Relaxed structures from a DFT study of Si on Y's site in YOF (R-3m)

They can include metastable forms and reference structures, such as a clean host or a free molecule. Learned potentials proposed many of the starting structures, and made any amorphous part.

A periodic cell (F22O22SiY21, charge -1), relaxed in DD-RSH-CAM:
66
Lattice="7.5924 -6.5752 0 -7.5924 -2.1917 6.2998 -1.8981 -7.6711 -6.2998" pbc="T T T"
F -0.104 -8.708 -5.553
Y 3.752 -13.131 -4.639
Y 1.928 -9.854 -4.55
Y -1.901 -9.954 -4.518
O 1.933 -14.213 -3.958
O 3.801 -11.016 -3.978
O 0.075 -10.948 -4.013
O 1.929 -7.691 -4.037
O -1.941 -7.667 -3.818
O -1.923 -10.169 -2.381
O 0.2 -6.432 -2.375
O 0.013 -13.148 -2.274
O 1.954 -9.85 -2.317
O 5.666 -9.83 -2.323
O -3.655 -6.652 -2.318
Si -2.189 -7.511 -2.156
Y 5.69 -7.665 -1.763
Y -3.819 -10.972 -1.747
Y 0.008 -10.929 -1.736
Y 3.826 -10.918 -1.715
Y -5.713 -7.716 -1.713
Y 1.873 -7.655 -1.741
Y -0.019 -4.377 -1.733
F 1.981 -12.104 -0.772
F -5.76 -12.037 -0.667
F -7.571 -8.761 -0.717
F 3.831 -8.758 -0.669
F -0.028 -2.185 -0.697
F -1.917 -12.162 -0.628
F -4.084 -8.92 -0.571
F 0.261 -8.889 -0.577
F 1.93 -5.423 -0.641
F -1.908 -5.175 -0.562
F -1.889 -14.369 0.728
F -3.778 -11.052 0.712
F -0.007 -11.03 0.664
F -5.776 -7.611 0.737
F 1.966 -7.59 0.732
F 5.739 -7.627 0.723
F -3.918 -4.355 0.712
F 3.837 -4.383 0.687
F 0.061 -4.348 0.761
F -1.923 -7.646 0.992
Y -1.907 -12.058 1.736
Y -3.78 -8.75 1.728
Y 3.76 -8.768 1.742
Y -0.04 -8.726 1.705
Y -1.93 -5.495 1.733
Y -7.528 -8.728 1.786
Y 1.913 -5.46 1.772
Y -5.74 -5.45 1.754
O -1.897 -9.891 2.29
O 1.838 -9.834 2.299
O -7.637 -6.529 2.296
O -3.866 -6.544 2.311
O 0.03 -6.535 2.318
O -1.975 -3.299 2.254
O -3.792 -8.758 4.003
O -0.03 -8.739 4.007
O -1.936 -5.491 4.008
O -5.728 -5.445 4.004
O -3.851 -2.205 3.961
Y -3.844 -6.568 4.539
Y -0.005 -6.549 4.546
Y -5.738 -3.27 4.552
F -1.915 -7.66 5.611

A periodic cell (F22O22SiY21, net moment 1 μB), relaxed in DD-RSH-CAM:
66
Lattice="7.5924 -6.5752 0 -7.5924 -2.1917 6.2998 -1.8981 -7.6711 -6.2998" pbc="T T T"
F 0.007 -8.833 -5.617
Y -1.906 -9.904 -4.658
Y 3.651 -13.104 -4.625
Y 1.9 -9.889 -4.524
O -1.928 -7.596 -4.278
O 3.87 -10.997 -4.052
O 1.837 -7.63 -3.956
O -0.083 -10.905 -3.875
Si -1.898 -7.653 -2.615
O -1.949 -9.253 -2.38
O 1.999 -9.846 -2.33
O 5.68 -9.839 -2.346
O -0.493 -6.882 -2.326
O -3.283 -6.841 -2.305
O 0.022 -13.208 -2.192
Y 3.842 -11.036 -1.793
Y -5.606 -7.668 -1.752
Y 0.19 -10.995 -1.689
Y -3.852 -10.898 -1.717
Y 1.89 -7.742 -1.703
Y 5.672 -7.673 -1.749
Y -0.087 -4.386 -1.691
F 1.706 -5.588 -0.957
F -1.89 -11.759 -0.937
F 2.07 -12.074 -0.659
F -5.666 -12.02 -0.684
F -7.539 -8.824 -0.673
F 3.755 -8.839 -0.691
F -0.047 -2.222 -0.695
F 0.295 -8.99 -0.524
F -4.063 -8.921 -0.542
F -1.899 -5.154 -0.529
F -1.798 -14.064 0.555
F 5.647 -7.718 0.644
F 3.639 -4.397 0.647
F 0.018 -11.203 0.698
F -5.753 -7.595 0.711
F 1.96 -7.552 0.726
F 0.15 -4.362 0.717
F -3.785 -11.032 0.781
F -1.908 -7.635 0.898
F -3.827 -4.379 0.857
Y -7.532 -8.733 1.606
Y -1.873 -12.048 1.748
Y -3.769 -8.766 1.743
Y 3.779 -8.8 1.725
Y -0.029 -8.698 1.738
Y -5.71 -5.479 1.807
Y -1.919 -5.5 1.764
Y 1.935 -5.46 1.89
O -1.868 -9.868 2.289
O 1.826 -9.84 2.298
O -3.843 -6.593 2.345
O 3.839 -6.648 2.314
O 0.024 -6.523 2.342
O -7.58 -6.689 2.422
O -1.811 -3.275 2.353
O -3.827 -2.215 3.95
O -3.79 -8.8 4.03
O -0.041 -8.728 4.045
O -1.943 -5.478 4.031
O -5.726 -5.442 4.044
Y -3.841 -6.576 4.547
Y -5.718 -3.263 4.54
Y -0.031 -6.545 4.565
F -1.948 -7.625 5.676

A periodic cell (F22O22SiY21, charge -1), relaxed in r2SCAN:
66
Lattice="7.5924 -6.5752 0 -7.5924 -2.1917 6.2998 -1.8981 -7.6711 -6.2998" pbc="T T T"
F -0.1 -8.714 -5.57
Y 3.763 -13.136 -4.633
Y 1.921 -9.854 -4.557
Y -1.902 -9.932 -4.52
O 1.935 -14.212 -3.964
O 3.802 -11.017 -3.984
O 0.066 -10.943 -4.02
O 1.925 -7.69 -4.044
O -1.932 -7.673 -3.82
O -1.92 -10.124 -2.359
O 0.161 -6.463 -2.35
O 0.016 -13.144 -2.267
O 1.954 -9.857 -2.306
O 5.669 -9.833 -2.313
O -3.652 -6.653 -2.284
Si -2.163 -7.528 -2.112
Y 5.687 -7.663 -1.751
Y -3.815 -10.963 -1.734
Y 0.003 -10.921 -1.723
Y 3.825 -10.935 -1.707
Y -5.701 -7.704 -1.702
Y 1.868 -7.658 -1.728
Y -0.023 -4.385 -1.716
F 1.96 -12.089 -0.746
F -5.761 -12.029 -0.66
F -7.571 -8.76 -0.699
F 3.824 -8.76 -0.661
F -0.032 -2.187 -0.682
F -1.916 -12.149 -0.625
F -4.037 -8.896 -0.583
F 0.202 -8.858 -0.601
F 1.923 -5.427 -0.636
F -1.905 -5.223 -0.57
F -1.884 -14.365 0.715
F -3.777 -11.04 0.697
F -0.008 -11.02 0.663
F -5.763 -7.616 0.727
F 1.956 -7.6 0.716
F 5.738 -7.633 0.711
F -3.905 -4.363 0.704
F 0.054 -4.356 0.744
F 3.834 -4.381 0.676
F -1.921 -7.647 0.881
Y -1.906 -12.059 1.734
Y 3.766 -8.768 1.74
Y -3.779 -8.749 1.715
Y -0.044 -8.727 1.688
Y -5.736 -5.457 1.749
Y -1.922 -5.497 1.722
Y -7.544 -8.743 1.786
Y 1.909 -5.456 1.762
O -1.899 -9.883 2.286
O 1.84 -9.834 2.291
O -7.636 -6.541 2.298
O -3.852 -6.549 2.305
O 0.024 -6.541 2.311
O -1.965 -3.295 2.251
O -3.796 -8.759 4.011
O -0.029 -8.741 4.014
O -5.726 -5.452 4.011
O -1.931 -5.486 4.016
O -3.844 -2.203 3.971
Y -3.839 -6.567 4.55
Y -0.003 -6.55 4.557
Y -5.737 -3.27 4.562
F -1.915 -7.657 5.614
